Relaxed structures: YTaO4

In YTaO4, one Ta atom in 4 was replaced by Ca, Sr or Au. All runs used one cell of 24 atoms, in which the atoms and the lattice relaxed.

Ca substituting for Ta in YTaO4 (C2/c), 1 in 4, spin-polarized, relaxed in r2SCAN (our DFT code):
24
Lattice="-0.1005 -5.5121 -3.8097 -0.1005 5.5121 -3.8097 7.2616 0 -0.1995" pbc="T T T"
O 4.501 -0.391 -7.051
Ca 2.547 1.218 -6.742
O 0.594 -0.391 -6.433
O 5.717 3.261 -5.304
O 2.38 -2.539 -5.077
Y 4.518 -1.364 -4.891
Ta 1.095 -1.196 -4.812
O 2.684 0.042 -4.769
O 5.888 0.492 -4.794
O 6.74 -2.251 -4.57
O 2.815 2.973 -4.597
O 4.397 -2.923 -3.243
O 0.44 2.346 -3.23
O 0.737 -0.29 -3.118
Y 6.279 -4.126 -3.032
Ta 6.279 1.164 -3.032
Y 2.648 1.354 -2.932
O 4.559 -0.29 -2.746
O 0.899 -2.923 -2.621
O 4.856 2.346 -2.634
O 6.669 0.492 -1.27
Ta 4.201 -1.196 -1.052
O 2.611 0.042 -1.095
Y 0.778 -1.364 -0.973

Ca substituting for Ta in YTaO4 (C2/c), 1 in 4, spin-polarized, relaxed in PBEsol (our DFT code):
24
Lattice="-0.0801 -5.4476 -3.7386 -0.0801 5.4476 -3.7386 7.2795 0 -0.2353" pbc="T T T"
O 4.568 -0.398 -6.977
Y 6.229 1.359 -6.748
Ca 2.59 1.245 -6.631
O 0.612 -0.398 -6.284
O 5.827 3.194 -5.141
O 2.472 -2.563 -4.958
Y 4.53 -1.356 -4.806
Ta 1.124 -1.257 -4.681
O 2.726 0 -4.716
O 5.915 0.471 -4.73
O 6.712 -2.254 -4.617
O 2.788 2.884 -4.565
O 0.782 -0.212 -3.083
O 0.485 2.371 -3.138
O 4.462 -2.804 -3.036
Ta 6.31 1.205 -3.01
Y 2.67 1.3 -2.892
O 0.878 -2.804 -2.748
O 4.558 -0.212 -2.702
O 4.855 2.371 -2.647
O 6.704 0.471 -1.289
Ta 4.216 -1.257 -1.103
O 2.614 0 -1.068
Y 0.81 -1.356 -0.978

Ca substituting for Ta in YTaO4 (C2/c), 1 in 4, spin-polarized, relaxed in MS-B86bl (VASP):
24
Lattice="-0.1045 -5.5746 -3.8381 -0.1045 5.5746 -3.8381 7.3487 0 -0.1956" pbc="T T T"
O 4.545 -0.401 -7.096
Ca 2.573 1.267 -6.79
O 0.601 -0.401 -6.484
O 5.751 3.313 -5.333
O 2.395 -2.56 -5.123
Y 4.579 -1.371 -4.913
Ta 1.128 -1.193 -4.862
O 2.721 0.047 -4.799
O 5.939 0.499 -4.815
O 6.848 -2.262 -4.605
O 2.855 3.015 -4.619
O 4.487 -2.978 -3.318
O 0.427 2.354 -3.273
O 0.76 -0.316 -3.147
Y 6.352 -4.174 -3.05
Ta 6.352 1.179 -3.05
Y 2.677 1.363 -2.952
O 4.594 -0.316 -2.757
O 0.867 -2.978 -2.586
O 4.927 2.354 -2.631
O 6.765 0.499 -1.285
O 2.634 0.047 -1.104
Y 0.776 -1.371 -0.991
Ta 4.227 -1.193 -1.042

Sr substituting for Ta in YTaO4 (C2/c), 1 in 4, spin-polarized, relaxed in r2SCAN (our DFT code):
24
Lattice="-0.0864 -5.5571 -3.7763 -0.0864 5.5571 -3.7763 7.3565 0 -0.2296" pbc="T T T"
O 4.588 -0.438 -7.067
Sr 2.608 1.271 -6.695
O 0.627 -0.438 -6.322
O 5.879 3.311 -5.187
O 2.462 -2.607 -5.026
Y 4.598 -1.37 -4.86
O 5.892 0.544 -4.792
O 6.779 -2.246 -4.656
Ta 1.133 -1.286 -4.718
O 2.73 -0.056 -4.638
O 2.84 2.95 -4.587
O 0.464 2.349 -3.232
O 4.561 -2.809 -3.075
O 0.667 -0.258 -3.129
Y 6.372 -4.156 -3.033
Ta 6.372 1.189 -3.033
Y 2.694 1.38 -2.918
O 0.827 -2.809 -2.761
O 4.721 -0.258 -2.708
O 4.923 2.349 -2.604
O 6.852 0.544 -1.274
O 2.658 -0.056 -1.199
Ta 4.255 -1.286 -1.119
Y 0.79 -1.37 -0.976

Sr substituting for Ta in YTaO4 (C2/c), 1 in 4, spin-polarized, relaxed in PBEsol (our DFT code):
24
Lattice="-0.0812 -5.4943 -3.7388 -0.0812 5.4943 -3.7388 7.3379 0 -0.237" pbc="T T T"
O 4.603 -0.429 -7.012
Y 6.279 1.37 -6.75
Sr 2.61 1.262 -6.632
O 0.616 -0.429 -6.251
O 5.914 3.243 -5.08
O 2.49 -2.599 -4.963
Y 4.572 -1.363 -4.814
O 6.724 -2.252 -4.682
O 5.908 0.511 -4.746
Ta 1.126 -1.303 -4.642
O 2.736 -0.068 -4.624
O 2.81 2.895 -4.562
O 0.489 2.368 -3.168
O 0.718 -0.2 -3.097
O 4.571 -2.746 -2.972
Ta 6.36 1.213 -3.012
Y 2.691 1.328 -2.893
O 0.81 -2.746 -2.814
O 4.664 -0.2 -2.689
O 4.893 2.368 -2.618
O 6.812 0.511 -1.277
O 2.646 -0.068 -1.162
Ta 4.255 -1.303 -1.144
Y 0.81 -1.363 -0.972

Sr substituting for Ta in YTaO4 (C2/c), 1 in 4, spin-polarized, relaxed in MS-B86bl (VASP):
24
Lattice="-0.0938 -5.6358 -3.8262 -0.0938 5.6358 -3.8262 7.4137 0 -0.2195" pbc="T T T"
O 4.597 -0.439 -7.121
Sr 2.616 1.313 -6.778
O 0.635 -0.439 -6.435
O 5.852 3.374 -5.257
O 2.44 -2.611 -5.104
Y 4.651 -1.376 -4.903
Ta 1.151 -1.25 -4.821
O 5.94 0.546 -4.837
O 6.888 -2.262 -4.693
O 2.75 -0.021 -4.69
O 2.886 3.025 -4.626
O 0.447 2.346 -3.292
O 4.619 -2.917 -3.243
O 0.673 -0.322 -3.161
Y 6.417 -4.214 -3.062
Ta 6.417 1.19 -3.062
Y 2.71 1.417 -2.952
O 0.8 -2.917 -2.66
O 4.746 -0.322 -2.743
O 4.973 2.346 -2.612
O 6.893 0.546 -1.286
O 2.67 -0.021 -1.214
Ta 4.268 -1.25 -1.083
Y 0.769 -1.376 -1.001

Au substituting for Ta in YTaO4 (C2/c), 1 in 4, relaxed in r2SCAN (our DFT code):
24
Lattice="-0.2277 -5.4468 -3.9239 -0.2277 5.4468 -3.9239 6.9124 0 0.0496" pbc="T T T"
O 3.886 -0.367 -6.97
Au 2.194 0.882 -6.848
O 0.501 -0.367 -6.727
O 1.947 -2.236 -5.257
O 5.422 3.168 -5.246
O 2.296 0.421 -4.892
Y 0.613 3.965 -4.945
Y 4.002 -1.481 -4.828
Ta 0.573 -1.065 -4.843
O 5.749 0.341 -4.727
O 6.106 -2.278 -4.477
O 2.668 3.21 -4.515
O 0.316 2.309 -3.286
O 3.809 -3.196 -3.231
O 0.725 -0.352 -3.043
Y 5.878 -4.017 -2.9
Ta 5.878 1.078 -2.9
Y 2.421 1.525 -2.924
O 4.118 -0.352 -2.806
O 1.033 -3.196 -2.617
O 4.527 2.309 -2.562
O 6.006 0.341 -1.073
Ta 4.27 -1.065 -1.005
O 2.546 0.421 -0.956

Au substituting for Ta in YTaO4 (C2/c), 1 in 4, relaxed in PBEsol (our DFT code):
24
Lattice="-0.2222 -5.4139 -3.9116 -0.2222 5.4139 -3.9116 6.8769 0 0.0418" pbc="T T T"
O 3.871 -0.361 -6.946
Au 2.19 0.879 -6.83
O 0.509 -0.361 -6.714
O 1.947 -2.235 -5.246
O 5.407 3.137 -5.24
O 2.279 0.417 -4.875
Y 0.617 3.936 -4.933
Y 3.986 -1.478 -4.815
Ta 0.575 -1.057 -4.827
O 5.725 0.331 -4.726
O 6.073 -2.277 -4.466
O 2.655 3.179 -4.501
O 0.321 2.307 -3.278
O 3.799 -3.165 -3.224
O 0.727 -0.339 -3.025
Y 5.851 -3.992 -2.897
Ta 5.851 1.067 -2.897
Y 2.412 1.518 -2.918
O 4.097 -0.339 -2.811
O 1.025 -3.165 -2.613
O 4.504 2.307 -2.558
O 5.977 0.331 -1.068
Ta 4.249 -1.057 -1.009
O 2.545 0.417 -0.961

Au substituting for Ta in YTaO4 (C2/c), 1 in 4, relaxed in MS-B86bl (VASP):
24
Lattice="-0.2324 -5.5123 -3.9468 -0.2324 5.5123 -3.9468 6.9476 0 0.0561" pbc="T T T"
O 3.904 -0.371 -7.009
Au 2.199 0.883 -6.886
O 0.493 -0.371 -6.763
O 1.951 -2.249 -5.287
O 5.443 3.226 -5.273
Y 0.615 4.011 -4.979
Ta 0.573 -1.071 -4.871
O 2.314 0.43 -4.917
Y 4.014 -1.501 -4.846
O 5.764 0.353 -4.743
O 6.134 -2.286 -4.496
O 2.679 3.264 -4.538
O 3.832 -3.25 -3.255
O 0.315 2.319 -3.307
O 0.742 -0.368 -3.062
Y 5.905 -4.061 -2.911
Ta 5.905 1.089 -2.911
Y 2.431 1.543 -2.939
O 4.12 -0.368 -2.816
O 1.03 -3.25 -2.624
O 4.547 2.319 -2.572
O 6.045 0.353 -1.079
Ta 4.289 -1.071 -1.007
O 2.548 0.43 -0.961
